Relaxed structures: Mg3Zn2O5

In Mg3Zn2O5, every O atom was replaced by S or Se. Each began in the structure of Mg3Zn2O5, and the atoms and the lattice relaxed within its symmetry.

Mg3Zn2S5 (C2/m), unstable to distortion according to a learned potential, relaxed in PBEsol (VASP):
{"group": "C2/m", "cell": {"a": 12.0, "b": 3.62, "c": 8.86, "beta": 119.41}, "sites": [["Mg", "2b", 0, 0.5, 0], ["Mg", "4i", 0.2001, 0.5, 0.7974], ["S", "2d", 0, 0.5, 0.5], ["S", "4i", 0.0981, 0, 0.8963], ["S", "4i", 0.1995, 0.5, 0.3078], ["Zn", "4i", 0.1001, 0, 0.4014]]}
